Relaxed structures: Ga3AlP2Sb2

In Ga3AlP2Sb2, one Ga atom in 12 (site 2 of 2) was replaced by B or Sn. All runs used one cell of 32 atoms, in which the atoms and the lattice relaxed.

Ga3AlP2Sb2 (Cmm2), relaxed in r2SCAN+rVV10:
{"group": "Cmm2", "cell": {"a": 8.155, "b": 8.164, "c": 5.802}, "sites": [["Al", "2b", 0, 0.5, 0.4676], ["Ga", "2a", 0, 0, 0.478], ["Ga", "4c", 0.25, 0.25, 0.026], ["P", "4e", 0, 0.2483, 0.2505], ["Sb", "4d", 0.248, 0.5, 0.7507]]}

Ga3AlP2Sb2 (Cmm2), relaxed in r2SCANh+SOC:
{"group": "Cmm2", "cell": {"a": 8.168, "b": 8.174, "c": 5.81}, "sites": [["Al", "2b", 0, 0.5, 0.4684], ["Ga", "2a", 0, 0, 0.4779], ["Ga", "4c", 0.25, 0.25, 0.0257], ["P", "4e", 0, 0.2485, 0.2505], ["Sb", "4d", 0.2482, 0.5, 0.7507]]}

B substituting for Ga (site 2 of 2) in Ga3AlP2Sb2 (Cmm2), 1 in 12, relaxed in r2SCAN:
{"group": "Fmm2", "cell": {"a": 16.199, "b": 16.246, "c": 11.518}, "sites": [["Al", "8c", 0, 0.2467, 0.7328], ["Al", "8d", 0.2441, 0, 0.7354], ["B", "4a", 0, 0, 0.7372], ["Ga", "4a", 0, 0, 0.2387], ["Ga", "8b", 0.25, 0.25, 0.2389], ["Ga", "16e", 0.1213, 0.123, 0.5186], ["Ga", "16e", 0.1231, 0.1227, 0.0084], ["P", "8d", 0.1083, 0, 0.6394], ["P", "8d", 0.127, 0, 0.1254], ["P", "16e", 0.1249, 0.2487, 0.1229], ["Sb", "8c", 0, 0.1133, 0.8604], ["Sb", "8c", 0, 0.1281, 0.374], ["Sb", "16e", 0.2477, 0.1234, 0.3781]]}

B substituting for Ga (site 2 of 2) in Ga3AlP2Sb2 (Cmm2), 1 in 12, relaxed in PBEsol:
{"group": "Fmm2", "cell": {"a": 16.149, "b": 16.189, "c": 11.473}, "sites": [["Al", "8c", 0, 0.2464, 0.7321], ["Al", "8d", 0.2437, 0, 0.7344], ["B", "4a", 0, 0, 0.737], ["Ga", "4a", 0, 0, 0.2388], ["Ga", "8b", 0.25, 0.25, 0.2392], ["Ga", "16e", 0.1211, 0.1227, 0.5193], ["Ga", "16e", 0.1229, 0.1226, 0.0083], ["P", "8d", 0.1072, 0, 0.6401], ["P", "8d", 0.1268, 0, 0.1254], ["P", "16e", 0.1252, 0.2486, 0.1226], ["Sb", "8c", 0, 0.1128, 0.8597], ["Sb", "8c", 0, 0.1284, 0.3739], ["Sb", "16e", 0.2474, 0.1231, 0.3783]]}

B substituting for Ga (site 2 of 2) in Ga3AlP2Sb2 (Cmm2), 1 in 12, relaxed in r2SCAN+rVV10:
{"group": "Fmm2", "cell": {"a": 16.148, "b": 16.19, "c": 11.478}, "sites": [["Al", "8c", 0, 0.2467, 0.7327], ["Al", "8d", 0.2441, 0, 0.735], ["B", "4a", 0, 0, 0.7372], ["Ga", "4a", 0, 0, 0.2387], ["Ga", "8b", 0.25, 0.25, 0.2389], ["Ga", "16e", 0.1213, 0.1229, 0.5187], ["Ga", "16e", 0.123, 0.1227, 0.0084], ["P", "8d", 0.1082, 0, 0.6394], ["P", "8d", 0.1269, 0, 0.1254], ["P", "16e", 0.125, 0.2487, 0.1228], ["Sb", "8c", 0, 0.1133, 0.8604], ["Sb", "8c", 0, 0.1281, 0.374], ["Sb", "16e", 0.2476, 0.1234, 0.3781]]}

B substituting for Ga (site 2 of 2) in Ga3AlP2Sb2 (Cmm2), 1 in 12, relaxed in r2SCANh+SOC:
{"group": "Fmm2", "cell": {"a": 16.167, "b": 16.213, "c": 11.493}, "sites": [["Al", "8c", 0, 0.2467, 0.733], ["Al", "8d", 0.2442, 0, 0.7356], ["B", "4a", 0, 0, 0.7373], ["Ga", "4a", 0, 0, 0.2387], ["Ga", "8b", 0.25, 0.25, 0.2389], ["Ga", "16e", 0.1213, 0.123, 0.5184], ["Ga", "16e", 0.123, 0.1227, 0.0083], ["P", "8d", 0.1083, 0, 0.6393], ["P", "8d", 0.1269, 0, 0.1253], ["P", "16e", 0.1249, 0.2487, 0.1228], ["Sb", "8c", 0, 0.1132, 0.8604], ["Sb", "8c", 0, 0.128, 0.374], ["Sb", "16e", 0.2477, 0.1235, 0.3781]]}

Sn substituting for Ga (site 2 of 2) in Ga3AlP2Sb2 (Cmm2), 1 in 12, relaxed in r2SCAN:
{"group": "Fmm2", "cell": {"a": 16.435, "b": 16.647, "c": 11.646}, "sites": [["Al", "8c", 0, 0.2476, 0.2319], ["Al", "8d", 0.2474, 0, 0.2347], ["Ga", "4a", 0, 0, 0.2395], ["Ga", "8b", 0.25, 0.25, 0.2396], ["Ga", "16e", 0.1259, 0.1272, 0.5117], ["Ga", "16e", 0.1272, 0.1248, 0.0169], ["P", "8d", 0.1234, 0, 0.1249], ["P", "8d", 0.1312, 0, 0.6171], ["P", "16e", 0.1262, 0.2499, 0.125], ["Sb", "8c", 0, 0.1254, 0.3748], ["Sb", "8c", 0, 0.134, 0.8824], ["Sb", "16e", 0.2494, 0.1243, 0.8736], ["Sn", "4a", 0, 0, 0.7409]]}

Sn substituting for Ga (site 2 of 2) in Ga3AlP2Sb2 (Cmm2), 1 in 12, relaxed in PBEsol:
{"group": "Fmm2", "cell": {"a": 16.415, "b": 16.517, "c": 11.618}, "sites": [["Al", "8c", 0, 0.2477, 0.2305], ["Al", "8d", 0.2473, 0, 0.2334], ["Ga", "4a", 0, 0, 0.2396], ["Ga", "8b", 0.25, 0.25, 0.2396], ["Ga", "16e", 0.126, 0.1272, 0.5118], ["Ga", "16e", 0.1272, 0.1248, 0.017], ["P", "8d", 0.1228, 0, 0.1252], ["P", "8d", 0.1313, 0, 0.6169], ["P", "16e", 0.1267, 0.2499, 0.1252], ["Sb", "8c", 0, 0.1258, 0.3753], ["Sb", "8c", 0, 0.1347, 0.8831], ["Sb", "16e", 0.2493, 0.124, 0.874], ["Sn", "4a", 0, 0, 0.7407]]}

Sn substituting for Ga (site 2 of 2) in Ga3AlP2Sb2 (Cmm2), 1 in 12, relaxed in r2SCAN+rVV10:
{"group": "Fmm2", "cell": {"a": 16.379, "b": 16.566, "c": 11.596}, "sites": [["Al", "8c", 0, 0.2476, 0.2312], ["Al", "8d", 0.2474, 0, 0.2343], ["Ga", "4a", 0, 0, 0.2394], ["Ga", "8b", 0.25, 0.25, 0.2395], ["Ga", "16e", 0.1259, 0.1272, 0.5119], ["Ga", "16e", 0.1273, 0.1248, 0.0171], ["P", "8d", 0.1232, 0, 0.1248], ["P", "8d", 0.1309, 0, 0.6171], ["P", "16e", 0.1265, 0.2499, 0.125], ["Sb", "8c", 0, 0.1255, 0.3749], ["Sb", "8c", 0, 0.1343, 0.8826], ["Sb", "16e", 0.2494, 0.1242, 0.8738], ["Sn", "4a", 0, 0, 0.741]]}
